Relaxed structures: InVCSn

Hydrostatic pressure was applied to InVCSn. The atoms and the lattice relaxed at each pressure.

InVCSn (P3m1), spin-polarized, unstable to distortion according to a learned potential, relaxed in PBE (Quantum ESPRESSO):
{"group": "P3m1", "cell": {"a": 3.486, "c": 7.593}, "sites": [["C", "1b", "1/3", "2/3", 0.8444], ["In", "1c", "2/3", "1/3", 0.9576], ["Sn", "1c", "2/3", "1/3", 0.3389], ["V", "1b", "1/3", "2/3", 0.6091]]}

InVCSn (P3m1), at 0.5 GPa, spin-polarized, relaxed in PBE (Quantum ESPRESSO):
{"group": "P3m1", "cell": {"a": 3.465, "c": 7.613}, "sites": [["C", "1b", "1/3", "2/3", 0.8433], ["In", "1c", "2/3", "1/3", 0.9591], ["Sn", "1c", "2/3", "1/3", 0.3384], ["V", "1b", "1/3", "2/3", 0.6091]]}

InVCSn (P3m1), at 1 GPa, spin-polarized, relaxed in PBE (Quantum ESPRESSO):
{"group": "P3m1", "cell": {"a": 3.449, "c": 7.624}, "sites": [["C", "1b", "1/3", "2/3", 0.8426], ["In", "1c", "2/3", "1/3", 0.9603], ["Sn", "1c", "2/3", "1/3", 0.3381], ["V", "1b", "1/3", "2/3", 0.6091]]}

InVCSn (P3m1), at 1.5 GPa, spin-polarized, relaxed in PBE (Quantum ESPRESSO):
{"group": "P3m1", "cell": {"a": 3.431, "c": 7.637}, "sites": [["C", "1b", "1/3", "2/3", 0.8417], ["In", "1c", "2/3", "1/3", 0.9615], ["Sn", "1c", "2/3", "1/3", 0.3377], ["V", "1b", "1/3", "2/3", 0.6091]]}

InVCSn (P3m1), at 2 GPa, spin-polarized, relaxed in PBE (Quantum ESPRESSO):
{"group": "P3m1", "cell": {"a": 3.413, "c": 7.651}, "sites": [["C", "1b", "1/3", "2/3", 0.8408], ["In", "1c", "2/3", "1/3", 0.9628], ["Sn", "1c", "2/3", "1/3", 0.3373], ["V", "1b", "1/3", "2/3", 0.6091]]}
